Relaxed structures: GaAl3P3As

Biaxial strain was applied to GaAl3P3As in the (001) plane. Positive strain is tensile. Indices refer to the conventional cell of the ordered crystal (Cm). The atoms and the rest of the lattice relaxed, so that the only stress is the imposed one.

GaAl3P3As (Cm), relaxed in PBEsol (VASP):
{"group": "Cm", "cell": {"a": 12.933, "b": 3.9, "c": 6.755, "beta": 100.02}, "sites": [["Al", "2a", 0.0031, 0.5, 0.5081], ["Al", "2a", 0.2445, 0.5, 0.2481], ["Al", "2a", 0.2514, 0, 0.7507], ["As", "2a", 0.4368, 0.5, 0.3116], ["Ga", "2a", 0.001, 0, 0.9931], ["P", "2a", 0.1864, 0, 0.0596], ["P", "2a", 0.1891, 0.5, 0.5657], ["P", "2a", 0.4378, 0, 0.8131]]}

GaAl3P3As (Cm), -1% biaxial strain in the (001) plane, relaxed in PBEsol (VASP):
{"group": "Cm", "cell": {"a": 12.804, "b": 3.861, "c": 6.8, "beta": 99.51}, "sites": [["Al", "2a", 0.0028, 0.5, 0.5084], ["Al", "2a", 0.2442, 0.5, 0.2484], ["Al", "2a", 0.2511, 0, 0.7509], ["As", "2a", 0.437, 0.5, 0.3111], ["Ga", "2a", 0.0008, 0, 0.9935], ["P", "2a", 0.1867, 0, 0.0593], ["P", "2a", 0.1894, 0.5, 0.5653], ["P", "2a", 0.438, 0, 0.8131]]}

GaAl3P3As (Cm), +1% biaxial strain in the (001) plane, relaxed in PBEsol (VASP):
{"group": "Cm", "cell": {"a": 13.063, "b": 3.939, "c": 6.711, "beta": 100.55}, "sites": [["Al", "2a", 0.2484, 0.5, 0.2495], ["Al", "2a", 0.2552, 0, 0.7522], ["Al", "2a", 0.4966, 0, 0.4923], ["As", "2a", 0.0634, 0, 0.6879], ["Ga", "2a", 0.4988, 0.5, 0.0073], ["P", "2a", 0.0625, 0.5, 0.1869], ["P", "2a", 0.3111, 0, 0.4338], ["P", "2a", 0.3139, 0.5, 0.9401]]}

GaAl3P3As (Cm), +2% biaxial strain in the (001) plane, relaxed in PBEsol (VASP):
{"group": "Cm", "cell": {"a": 13.192, "b": 3.978, "c": 6.668, "beta": 101.1}, "sites": [["Al", "2a", 0.0036, 0.5, 0.5074], ["Al", "2a", 0.245, 0.5, 0.2476], ["Al", "2a", 0.2518, 0, 0.7503], ["As", "2a", 0.4365, 0.5, 0.3125], ["Ga", "2a", 0.0013, 0, 0.9924], ["P", "2a", 0.1858, 0, 0.0603], ["P", "2a", 0.1886, 0.5, 0.5667], ["P", "2a", 0.4373, 0, 0.8129]]}

GaAl3P3As (Cm), +2% biaxial strain in the (001) plane, other dimensions held, relaxed in PBEsol (VASP):
{"group": "Cm", "cell": {"a": 13.192, "b": 3.978, "c": 6.759, "beta": 100.21}, "sites": [["Al", "2a", 0.0034, 0.5, 0.5075], ["Al", "2a", 0.2449, 0.5, 0.2475], ["Al", "2a", 0.2517, 0, 0.7501], ["As", "2a", 0.4366, 0.5, 0.3126], ["Ga", "2a", 0.0012, 0, 0.9927], ["P", "2a", 0.186, 0, 0.0601], ["P", "2a", 0.1887, 0.5, 0.5663], ["P", "2a", 0.4375, 0, 0.8132]]}
